Crystal record: KNa3OBr2 (Immm)

This crystal was modelled from K4OBr2 (I4/mmm) by replacing 75% of the K by Na in an ordered pattern.

Method
We optimised the atoms and lattice with plane-wave PBEsol in VASP, keeping the symmetry. We then ran the hybrid HSE06@PBE (GPAW) and rSCAN (VASP) on the result. For comparison we relaxed it with the machine-learned potential MACE-MPA-0.

Computing times, on virtual CPUs of a shared Intel Xeon server
Method | k-points | One run
PBEsol (VASP) | 6×6×6 | not given
rSCAN (VASP) | 6×6×6 | not given
HSE06@PBE (GPAW) | 3×3×3 | 4 min on 2 CPUs
MACE-MPA-0 | n/a | under 1 s on 1 CPU
One run is the wall time to compute the 7-atom cell from scratch, at fixed geometry with those k-points, plus any analysis of its bands, orbitals and charges, which differs between methods.

A machine-learned potential finds that this structure, once disturbed, distorts and gains at least 10 meV per atom. The formation energy's elemental references include the Br2 molecule.

Structure
The crystal is orthorhombic (Immm). Its primitive cell in extended XYZ format, in Å:
7
Lattice="-3.1888 0 -3.1888 3.6103 0 -3.6103 0.2107 -7.4401 -3.3996" pbc="T T T"
O 0 0 0
Na 0.211 -5.176 -3.4
Na 0.421 -2.264 -6.799
Na -1.594 0 -1.594
K 1.805 0 -1.805
Br 0.211 -2.32 -3.4
Br 0.421 -5.12 -6.799

Stability
At 0 K, PBEsol finds it unstable, with imaginary vibration at the zone centre (down to 33i cm⁻¹).

Properties
Property | Method and value
Band gap (eV) | PBEsol gives 1.30, HSE06@PBE gives 2.91, rSCAN gives 1.82
Formation energy (eV/atom) | PBEsol gives −1.466, MACE-MPA-0 gives −1.517
Volume per atom (Å³) | PBEsol gives 24.47, MACE-MPA-0 gives 25.70
Harmonic-mean electron mass (m_e) | PBEsol gives 0.331, rSCAN gives 0.360

In PBEsol the gap is direct; the valence edge is mainly O p.